SrIn2Si2 (I4/mmm)

SrIn2Si2 was derived from SrAg2Si2 (I4/mmm) by replacing Ag by In.

VASP relaxed the cell in r2SCAN, with PBE PAW potentials (Si, Sr_sv, In_d), a 520 eV cutoff, Gaussian smearing of 0.1 eV. A copy was also relaxed with PBE (VASP) and the machine-learned potential PET-OMat-S.

Computing times, on virtual CPUs of a shared server
Method | k-points | One run
r2SCAN (VASP) | 9×9×9 | not given
r2SCAN (GPAW) | 9×9×9 | 2.2 min on 8 CPUs
PBE (VASP) | 9×9×9 | not given
r2SCAN+D4 (VASP) | 9×9×9 | not given
PET-OMat-S | n/a | under 1 s on 1 CPU
One run is the wall time to compute the 5-atom cell from scratch, at fixed geometry with those k-points, plus any analysis of its bands, orbitals and charges, which differs between methods.

A machine-learned potential finds that this structure, once disturbed, distorts and gains at least 8 meV per atom. The density of states is a broadened average over interpolated bands, and can be 20% or more from the value at the Fermi level itself.

Property | Method and value
Formation energy (eV/atom) | r2SCAN gives −0.130, PBE gives −0.076, PET-OMat-S gives −0.088
Volume per atom (Å³) | r2SCAN gives 24.46, PBE gives 25.06, PET-OMat-S gives 25.09
Density of states at E_F (states/eV per atom) | r2SCAN gives 0.38, PBE gives 0.45
Highest phonon at Γ (cm⁻¹) | PBE gives 368, PET-OMat-S gives 371

It has no band gap in r2SCAN.

At 0 K, PBE finds no imaginary vibration at the zone centre, though PET-OMat-S finds almost no stiffness against one strain.

The crystal is tetragonal (I4/mmm). Its primitive cell in extended XYZ format, in Å:
5
Lattice="-5.0022 0 0 0 -5.0022 0 -2.5011 -2.5011 4.8884" pbc="T T T"
Si -2.501 -2.501 1.198
Si -5.002 -5.002 3.69
Sr 0 0 0
In -5.002 -2.501 2.444
In -2.501 -5.002 2.444